Relaxed structures: AlB2As3

In AlB2As3, every Al atom was replaced by Ga or In. Each began in the structure of AlB2As3, and the atoms and the lattice relaxed within its symmetry.

AlB2As3 (I-4m2), relaxed in r2SCAN (our DFT code):
{"group": "I-4m2", "cell": {"a": 3.559, "c": 15.671}, "sites": [["Al", "2c", 0, 0.5, 0.25], ["As", "2a", 0, 0, 0], ["As", "4e", 0, 0, 0.3514], ["B", "4f", 0, 0.5, 0.5745]]}

AlB2As3 (I-4m2), relaxed in PBEsol (our DFT code):
{"group": "I-4m2", "cell": {"a": 3.542, "c": 15.656}, "sites": [["Al", "2c", 0, 0.5, 0.25], ["As", "2a", 0, 0, 0], ["As", "4e", 0, 0, 0.3523], ["B", "4f", 0, 0.5, 0.5742]]}

AlB2As3 (I-4m2), relaxed in LDA (CP2K):
{"group": "I-4m2", "cell": {"a": 3.518, "c": 15.504}, "sites": [["Al", "2c", 0, 0.5, 0.25], ["As", "2a", 0, 0, 0], ["As", "4e", 0, 0, 0.3519], ["B", "4f", 0, 0.5, 0.5744]]}

GaB2As3 (I-4m2), relaxed in r2SCAN (our DFT code):
{"group": "I-4m2", "cell": {"a": 3.56, "c": 15.563}, "sites": [["As", "2a", 0, 0, 0], ["As", "4e", 0, 0, 0.3505], ["B", "4f", 0, 0.5, 0.5752], ["Ga", "2c", 0, 0.5, 0.25]]}

GaB2As3 (I-4m2), relaxed in PBEsol (our DFT code):
{"group": "I-4m2", "cell": {"a": 3.545, "c": 15.527}, "sites": [["As", "2a", 0, 0, 0], ["As", "4e", 0, 0, 0.3512], ["B", "4f", 0, 0.5, 0.575], ["Ga", "2c", 0, 0.5, 0.25]]}

GaB2As3 (I-4m2), relaxed in LDA (CP2K):
{"group": "I-4m2", "cell": {"a": 3.522, "c": 15.415}, "sites": [["As", "2a", 0, 0, 0], ["As", "4e", 0, 0, 0.3512], ["B", "4f", 0, 0.5, 0.575], ["Ga", "2c", 0, 0.5, 0.25]]}

InB2As3 (I-4m2), relaxed in r2SCAN (our DFT code):
{"group": "I-4m2", "cell": {"a": 3.614, "c": 16.433}, "sites": [["As", "2a", 0, 0, 0], ["As", "4e", 0, 0, 0.3603], ["B", "4f", 0, 0.5, 0.5709], ["In", "2c", 0, 0.5, 0.25]]}

InB2As3 (I-4m2), relaxed in PBEsol (our DFT code):
{"group": "I-4m2", "cell": {"a": 3.595, "c": 16.364}, "sites": [["As", "2a", 0, 0, 0], ["As", "4e", 0, 0, 0.361], ["B", "4f", 0, 0.5, 0.5707], ["In", "2c", 0, 0.5, 0.25]]}
